Orthorhombic Fe2CoNi from first principles

The starting structure is that of CoFe (Pm-3m), with 1/2 of the Co replaced by Ni in one ordered arrangement.

Method
Structure relaxed by PBEsol in the program VASP. Also run on that structure: r2SCAN (GPAW). Relaxed separately: the machine-learned potential MACE-MPA-0.

Computing times, on virtual CPUs of a shared server
Method | k-points | One run
PBEsol (VASP) | 10×10×5 | not given
r2SCAN (GPAW) | 10×10×5 | 40 min on 8 CPUs
MACE-MPA-0 | n/a | under 1 s on 1 CPU
One run is the wall time to compute the 8-atom cell from scratch, at fixed geometry with those k-points, plus any analysis of its bands, orbitals and charges, which differs between methods.

The density of states is a broadened average over interpolated bands, and can be 20% or more from the value at the Fermi level itself. Bulk Fe2CoNi was computed with parallel spins. At its relaxed geometry under PBEsol, one antiparallel start ends about 15 meV per magnetic atom higher, and no other order was tried.

Structure
data_Fe2CoNi
_symmetry_space_group_name_H-M 'Pmma'
_symmetry_Int_Tables_number 51
_cell_length_a 3.518
_cell_length_b 3.472
_cell_length_c 7.039
_cell_angle_alpha 90
_cell_angle_beta 90
_cell_angle_gamma 90
loop_
_atom_site_label
_atom_site_fract_x
_atom_site_fract_y
_atom_site_fract_z
Fe1 0.25 0 0.3737
Fe2 0.75 0 0.1251
Co1 0.25 0.5 0.1259
Ni1 0.25 0.5 0.6235

Stability
At 0 K, MACE-MPA-0 finds no imaginary vibration in a supercell of 32 atoms.

Properties
Property | PBEsol | MACE-MPA-0 | r2SCAN
Formation energy (eV/atom) | 0.010 | 0.003 | n/a
Spin moment per atom (μB) | 1.75 | n/a | 1.97
Volume per atom (Å³) | 10.75 | 11.50 | n/a
Bulk modulus (GPa) | n/a | 149 | n/a
Density of states at E_F (states/eV per atom) | 1.08 | n/a | 0.83

It has no band gap in PBEsol, and the states at the Fermi level are mainly Fe d and Co d. The force field MEAM disagrees on the bulk modulus, giving 211 GPa. Local-orbital PBE in the program SIESTA has no result, as its relaxation didn't settle in 14 steps.